Relaxed structures: AgAu3Hg4S4

Biaxial strain was applied to AgAu3Hg4S4 in the (100) plane. Positive strain is tensile. Indices refer to the conventional cell of the ordered crystal (P-1). The atoms and the rest of the lattice relaxed, so that the only stress is the imposed one.

AgAu3Hg4S4 (P-1), relaxed in HSE06 (VASP):
{"group": "P-1", "cell": {"a": 6.588, "b": 7.045, "c": 7.591, "alpha": 116.64, "beta": 93.47, "gamma": 92.02}, "sites": [["Ag", "1c", 0, 0.5, 0], ["Au", "1a", 0, 0, 0], ["Au", "1d", 0.5, 0, 0], ["Au", "1e", 0.5, 0.5, 0], ["Hg", "2i", 0.1748, 0.0515, 0.608], ["Hg", "2i", 0.3225, 0.4452, 0.3966], ["S", "2i", 0.0175, 0.6484, 0.7729], ["S", "2i", 0.4843, 0.8548, 0.2187]]}

AgAu3Hg4S4 (P-1), -1.5% biaxial strain in the (100) plane, relaxed in HSE06 (VASP):
{"group": "P-1", "cell": {"a": 6.67, "b": 6.938, "c": 7.479, "alpha": 116.7, "beta": 93.48, "gamma": 91.89}, "sites": [["Ag", "1c", 0, 0.5, 0], ["Au", "1a", 0, 0, 0], ["Au", "1d", 0.5, 0, 0], ["Au", "1e", 0.5, 0.5, 0], ["Hg", "2i", 0.1747, 0.0501, 0.6055], ["Hg", "2i", 0.3231, 0.4464, 0.3984], ["S", "2i", 0.0161, 0.6448, 0.7667], ["S", "2i", 0.4854, 0.8585, 0.2256]]}

AgAu3Hg4S4 (P-1), -1.5% biaxial strain in the (100) plane, relaxed in PBEsol (VASP):
{"group": "P-1", "cell": {"a": 6.355, "b": 6.818, "c": 7.1, "alpha": 65.14, "beta": 88.41, "gamma": 88.77}, "sites": [["Ag", "1e", 0.5, 0.5, 0], ["Au", "1a", 0, 0, 0], ["Au", "1c", 0, 0.5, 0], ["Au", "1d", 0.5, 0, 0], ["Hg", "2i", 0.169, 0.4362, 0.6125], ["Hg", "2i", 0.3325, 0.0614, 0.3852], ["S", "2i", 0.0218, 0.8529, 0.763], ["S", "2i", 0.4774, 0.6492, 0.2425]]}

AgAu3Hg4S4 (P-1), -1.5% biaxial strain in the (100) plane, relaxed in r2SCAN (VASP):
{"group": "P-1", "cell": {"a": 6.493, "b": 6.756, "c": 7.416, "alpha": 115.73, "beta": 90.7, "gamma": 91.29}, "sites": [["Ag", "1c", 0, 0.5, 0], ["Au", "1a", 0, 0, 0], ["Au", "1d", 0.5, 0, 0], ["Au", "1e", 0.5, 0.5, 0], ["Hg", "2i", 0.1703, 0.0546, 0.6094], ["Hg", "2i", 0.3273, 0.4432, 0.3945], ["S", "2i", 0.0196, 0.6426, 0.76], ["S", "2i", 0.4815, 0.8604, 0.2334]]}

AgAu3Hg4S4 (P-1), +1.5% biaxial strain in the (100) plane, relaxed in HSE06 (VASP):
{"group": "P-1", "cell": {"a": 6.527, "b": 7.149, "c": 7.717, "alpha": 116.64, "beta": 93.79, "gamma": 92.08}, "sites": [["Ag", "1c", 0, 0.5, 0], ["Au", "1a", 0, 0, 0], ["Au", "1d", 0.5, 0, 0], ["Au", "1e", 0.5, 0.5, 0], ["Hg", "2i", 0.1744, 0.053, 0.611], ["Hg", "2i", 0.3225, 0.4439, 0.394], ["S", "2i", 0.0182, 0.6516, 0.7796], ["S", "2i", 0.4841, 0.8514, 0.2115]]}

AgAu3Hg4S4 (P-1), +1.5% biaxial strain in the (100) plane, relaxed in PBEsol (VASP):
{"group": "P-1", "cell": {"a": 6.163, "b": 7.026, "c": 7.323, "alpha": 65.18, "beta": 88.37, "gamma": 87.9}, "sites": [["Ag", "1e", 0.5, 0.5, 0], ["Au", "1a", 0, 0, 0], ["Au", "1c", 0, 0.5, 0], ["Au", "1d", 0.5, 0, 0], ["Hg", "2i", 0.172, 0.4376, 0.613], ["Hg", "2i", 0.3306, 0.0603, 0.3833], ["S", "2i", 0.0266, 0.8465, 0.7767], ["S", "2i", 0.4721, 0.6556, 0.2299]]}

AgAu3Hg4S4 (P-1), +1.5% biaxial strain in the (100) plane, relaxed in r2SCAN (VASP):
{"group": "P-1", "cell": {"a": 6.301, "b": 6.962, "c": 7.649, "alpha": 115.68, "beta": 90.62, "gamma": 91.72}, "sites": [["Ag", "1c", 0, 0.5, 0], ["Au", "1a", 0, 0, 0], ["Au", "1d", 0.5, 0, 0], ["Au", "1e", 0.5, 0.5, 0], ["Hg", "2i", 0.1713, 0.0556, 0.6127], ["Hg", "2i", 0.3254, 0.4422, 0.3922], ["S", "2i", 0.024, 0.6492, 0.7717], ["S", "2i", 0.4777, 0.8537, 0.2202]]}

AgAu3Hg4S4 (P-1), +3% biaxial strain in the (100) plane, relaxed in HSE06 (VASP):
{"group": "P-1", "cell": {"a": 6.46, "b": 7.254, "c": 7.827, "alpha": 116.69, "beta": 94.05, "gamma": 92.07}, "sites": [["Ag", "1c", 0, 0.5, 0], ["Au", "1a", 0, 0, 0], ["Au", "1d", 0.5, 0, 0], ["Au", "1e", 0.5, 0.5, 0], ["Hg", "2i", 0.1743, 0.0544, 0.6135], ["Hg", "2i", 0.3225, 0.4424, 0.3914], ["S", "2i", 0.0189, 0.6547, 0.7858], ["S", "2i", 0.4836, 0.8482, 0.2048]]}

AgAu3Hg4S4 (P-1), +3% biaxial strain in the (100) plane, relaxed in PBEsol (VASP):
{"group": "P-1", "cell": {"a": 6.078, "b": 7.129, "c": 7.425, "alpha": 65.14, "beta": 88.48, "gamma": 87.65}, "sites": [["Ag", "1e", 0.5, 0.5, 0], ["Au", "1a", 0, 0, 0], ["Au", "1c", 0, 0.5, 0], ["Au", "1d", 0.5, 0, 0], ["Hg", "2i", 0.173, 0.4376, 0.614], ["Hg", "2i", 0.3302, 0.0606, 0.3817], ["S", "2i", 0.0285, 0.8434, 0.7834], ["S", "2i", 0.47, 0.6585, 0.2238]]}

AgAu3Hg4S4 (P-1), +3% biaxial strain in the (100) plane, relaxed in r2SCAN (VASP):
{"group": "P-1", "cell": {"a": 6.22, "b": 7.064, "c": 7.756, "alpha": 115.73, "beta": 90.75, "gamma": 91.83}, "sites": [["Ag", "1c", 0, 0.5, 0], ["Au", "1a", 0, 0, 0], ["Au", "1d", 0.5, 0, 0], ["Au", "1e", 0.5, 0.5, 0], ["Hg", "2i", 0.1714, 0.0565, 0.6147], ["Hg", "2i", 0.3249, 0.4414, 0.3905], ["S", "2i", 0.0256, 0.652, 0.7774], ["S", "2i", 0.4763, 0.8507, 0.2139]]}

AgAu3Hg4S4 (P-1), +3% biaxial strain in the (100) plane, other dimensions held, relaxed in HSE06 (VASP):
{"group": "P-1", "cell": {"a": 6.596, "b": 7.255, "c": 7.829, "alpha": 116.66, "beta": 93.56, "gamma": 91.99}, "sites": [["Ag", "1c", 0, 0.5, 0], ["Au", "1a", 0, 0, 0], ["Au", "1d", 0.5, 0, 0], ["Au", "1e", 0.5, 0.5, 0], ["Hg", "2i", 0.1693, 0.0547, 0.6153], ["Hg", "2i", 0.3273, 0.4414, 0.3899], ["S", "2i", 0.0084, 0.6538, 0.7845], ["S", "2i", 0.4942, 0.8492, 0.2061]]}

AgAu3Hg4S4 (P-1), +3% biaxial strain in the (100) plane, other dimensions held, relaxed in PBEsol (VASP):
{"group": "P-1", "cell": {"a": 6.255, "b": 7.13, "c": 7.431, "alpha": 65.18, "beta": 88.24, "gamma": 88.23}, "sites": [["Ag", "1e", 0.5, 0.5, 0], ["Au", "1a", 0, 0, 0], ["Au", "1c", 0, 0.5, 0], ["Au", "1d", 0.5, 0, 0], ["Hg", "2i", 0.1684, 0.4372, 0.6143], ["Hg", "2i", 0.3351, 0.0603, 0.3807], ["S", "2i", 0.016, 0.8447, 0.7822], ["S", "2i", 0.4824, 0.6574, 0.2251]]}

AgAu3Hg4S4 (P-1), +3% biaxial strain in the (100) plane, other dimensions held, relaxed in r2SCAN (VASP):
{"group": "P-1", "cell": {"a": 6.392, "b": 7.065, "c": 7.762, "alpha": 115.69, "beta": 90.54, "gamma": 91.62}, "sites": [["Ag", "1c", 0, 0.5, 0], ["Au", "1a", 0, 0, 0], ["Au", "1d", 0.5, 0, 0], ["Au", "1e", 0.5, 0.5, 0], ["Hg", "2i", 0.1666, 0.0566, 0.616], ["Hg", "2i", 0.3294, 0.4407, 0.3897], ["S", "2i", 0.0143, 0.6513, 0.7763], ["S", "2i", 0.4878, 0.8516, 0.2149]]}
